Relaxed structures: La2Cu6Al

In La2Cu6Al, every Al atom was replaced by Ga or In. Each began in the structure of La2Cu6Al, and the atoms and the lattice relaxed within its symmetry.

La2Cu6Al (P-3m1), unstable to distortion according to a learned potential, relaxed in PBEsol (VASP):
{"group": "P-3m1", "cell": {"a": 5.469, "c": 5.871}, "sites": [["Al", "1a", 0, 0, 0], ["Cu", "6i", 0.1759, 0.3517, 0.6565], ["La", "2d", "1/3", "2/3", 0.158]]}

La2Cu6Ga (P-3m1), unstable to distortion according to a learned potential, relaxed in PBEsol (VASP):
{"group": "P-3m1", "cell": {"a": 5.434, "c": 5.888}, "sites": [["Cu", "6i", 0.176, 0.352, 0.6553], ["Ga", "1a", 0, 0, 0], ["La", "2d", "1/3", "2/3", 0.1568]]}

La2Cu6In (P-3m1), relaxed in PBEsol (VASP):
{"group": "P-3m1", "cell": {"a": 5.596, "c": 5.883}, "sites": [["Cu", "6i", 0.1832, 0.3664, 0.6467], ["In", "1a", 0, 0, 0], ["La", "2d", "1/3", "2/3", 0.1653]]}

La2Cu6In (P-3m1), held on the lattice of La2Cu6Al, relaxed in r2SCAN (VASP):
{"group": "P-3m1", "cell": {"a": 5.526, "c": 5.923}, "sites": [["Cu", "6i", 0.1819, 0.3639, 0.6461], ["In", "1a", 0, 0, 0], ["La", "2d", "1/3", "2/3", 0.1646]]}

La2Cu6In (P-3m1), held on the lattice of La2Cu6Al, relaxed in PBEsol (VASP):
{"group": "P-3m1", "cell": {"a": 5.469, "c": 5.871}, "sites": [["Cu", "6i", 0.1813, 0.3626, 0.6479], ["In", "1a", 0, 0, 0], ["La", "2d", "1/3", "2/3", 0.1632]]}
